Relaxed structures: Bi2STeCl2

In Bi2STeCl2, one Cl atom in 8 (site 1 of 2) was replaced by O, Br or I. All runs used one cell of 24 atoms, in which the atoms and the lattice relaxed.

Bi2STeCl2 (P3m1), relaxed in r2SCAN+D3(BJ):
{"group": "P3m1", "cell": {"a": 4.145, "c": 12.315}, "sites": [["Bi", "1b", "1/3", "2/3", 0.9913], ["Bi", "1c", "2/3", "1/3", 0.5236], ["Cl", "1a", 0, 0, 0.1314], ["Cl", "1a", 0, 0, 0.6622], ["S", "1c", "2/3", "1/3", 0.8834], ["Te", "1b", "1/3", "2/3", 0.3776]]}

Bi2STeCl2 (P3m1), relaxed in rVV10:
{"group": "P3m1", "cell": {"a": 4.21, "c": 12.097}, "sites": [["Bi", "1b", "1/3", "2/3", 0.9909], ["Bi", "1c", "2/3", "1/3", 0.5237], ["Cl", "1a", 0, 0, 0.1362], ["Cl", "1a", 0, 0, 0.6669], ["S", "1c", "2/3", "1/3", 0.8792], ["Te", "1b", "1/3", "2/3", 0.3726]]}

O substituting for Cl (site 1 of 2) in Bi2STeCl2 (P3m1), 1 in 8, spin-polarized, relaxed in r2SCAN+D3(BJ):
{"group": "P3m1", "cell": {"a": 8.161, "c": 12.46}, "sites": [["Bi", "1b", "1/3", "2/3", 0.4771], ["Bi", "1c", "2/3", "1/3", 0.0166], ["Bi", "3d", 0.1658, 0.3317, 0.008], ["Bi", "3d", 0.3041, 0.1521, 0.4581], ["Cl", "1a", 0, 0, 0.8656], ["Cl", "3d", 0.0053, 0.5026, 0.3308], ["Cl", "3d", 0.5069, 0.0139, 0.8713], ["O", "1a", 0, 0, 0.4005], ["S", "1b", "1/3", "2/3", 0.1158], ["S", "3d", 0.3234, 0.1617, 0.1214], ["Te", "1c", "2/3", "1/3", 0.6147], ["Te", "3d", 0.1663, 0.3326, 0.6209]]}

O substituting for Cl (site 1 of 2) in Bi2STeCl2 (P3m1), 1 in 8, spin-polarized, relaxed in rVV10:
{"group": "P3m1", "cell": {"a": 8.277, "c": 12.289}, "sites": [["Bi", "1b", "1/3", "2/3", 0.4783], ["Bi", "1c", "2/3", "1/3", 0.0175], ["Bi", "3d", 0.1661, 0.3322, 0.0083], ["Bi", "3d", 0.3048, 0.1524, 0.4569], ["Cl", "1a", 0, 0, 0.8612], ["Cl", "3d", 0.0048, 0.5024, 0.3269], ["Cl", "3d", 0.5059, 0.0117, 0.8671], ["O", "1a", 0, 0, 0.3951], ["S", "1b", "1/3", "2/3", 0.1198], ["S", "3d", 0.3241, 0.162, 0.1255], ["Te", "1c", "2/3", "1/3", 0.6185], ["Te", "3d", 0.166, 0.3319, 0.6258]]}

Br substituting for Cl (site 1 of 2) in Bi2STeCl2 (P3m1), 1 in 8, relaxed in r2SCAN+D3(BJ):
{"group": "P3m1", "cell": {"a": 8.297, "c": 12.412}, "sites": [["Bi", "1b", "1/3", "2/3", 0.4777], ["Bi", "1c", "2/3", "1/3", 0.0032], ["Bi", "3d", 0.1676, 0.3352, 0.0082], ["Bi", "3d", 0.3351, 0.1676, 0.48], ["Br", "1a", 0, 0, 0.3273], ["Cl", "1a", 0, 0, 0.8701], ["Cl", "3d", 0.0109, 0.5054, 0.8676], ["Cl", "3d", 0.5004, 0.0009, 0.3413], ["S", "1b", "1/3", "2/3", 0.1167], ["S", "3d", 0.3402, 0.1701, 0.1129], ["Te", "1c", "2/3", "1/3", 0.6266], ["Te", "3d", 0.167, 0.3339, 0.6235]]}

Br substituting for Cl (site 1 of 2) in Bi2STeCl2 (P3m1), 1 in 8, relaxed in rVV10:
{"group": "P3m1", "cell": {"a": 8.425, "c": 12.193}, "sites": [["Bi", "1b", "1/3", "2/3", 0.4773], ["Bi", "1c", "2/3", "1/3", 0.0035], ["Bi", "3d", 0.1674, 0.3349, 0.0087], ["Bi", "3d", 0.3355, 0.1677, 0.4801], ["Br", "1a", 0, 0, 0.3226], ["Cl", "1a", 0, 0, 0.8654], ["Cl", "3d", 0.0089, 0.5045, 0.8629], ["Cl", "3d", 0.5004, 0.0009, 0.3363], ["S", "1b", "1/3", "2/3", 0.1209], ["S", "3d", 0.3393, 0.1696, 0.1172], ["Te", "1c", "2/3", "1/3", 0.6321], ["Te", "3d", 0.167, 0.3341, 0.6283]]}

I substituting for Cl (site 1 of 2) in Bi2STeCl2 (P3m1), 1 in 8, relaxed in r2SCAN+D3(BJ):
{"group": "P3m1", "cell": {"a": 8.314, "c": 12.583}, "sites": [["Bi", "1b", "1/3", "2/3", 0.4807], ["Bi", "1c", "2/3", "1/3", 0.9947], ["Bi", "3d", 0.1687, 0.3373, 0.0061], ["Bi", "3d", 0.3374, 0.1687, 0.4859], ["Cl", "1a", 0, 0, 0.8713], ["Cl", "3d", 0.0223, 0.5112, 0.8662], ["Cl", "3d", 0.5009, 0.0019, 0.3474], ["I", "1a", 0, 0, 0.3163], ["S", "1b", "1/3", "2/3", 0.1147], ["S", "3d", 0.348, 0.174, 0.1061], ["Te", "1c", "2/3", "1/3", 0.6328], ["Te", "3d", 0.1674, 0.3348, 0.6254]]}

I substituting for Cl (site 1 of 2) in Bi2STeCl2 (P3m1), 1 in 8, relaxed in rVV10:
{"group": "P3m1", "cell": {"a": 8.441, "c": 12.357}, "sites": [["Bi", "1b", "1/3", "2/3", 0.4793], ["Bi", "1c", "2/3", "1/3", 0.9945], ["Bi", "3d", 0.1684, 0.3369, 0.0068], ["Bi", "3d", 0.3384, 0.1692, 0.4863], ["Cl", "1a", 0, 0, 0.8667], ["Cl", "3d", 0.02, 0.51, 0.8615], ["Cl", "3d", 0.501, 0.002, 0.3419], ["I", "1a", 0, 0, 0.3126], ["S", "1b", "1/3", "2/3", 0.1194], ["S", "3d", 0.347, 0.1735, 0.1104], ["Te", "1c", "2/3", "1/3", 0.6391], ["Te", "3d", 0.1676, 0.3352, 0.6299]]}
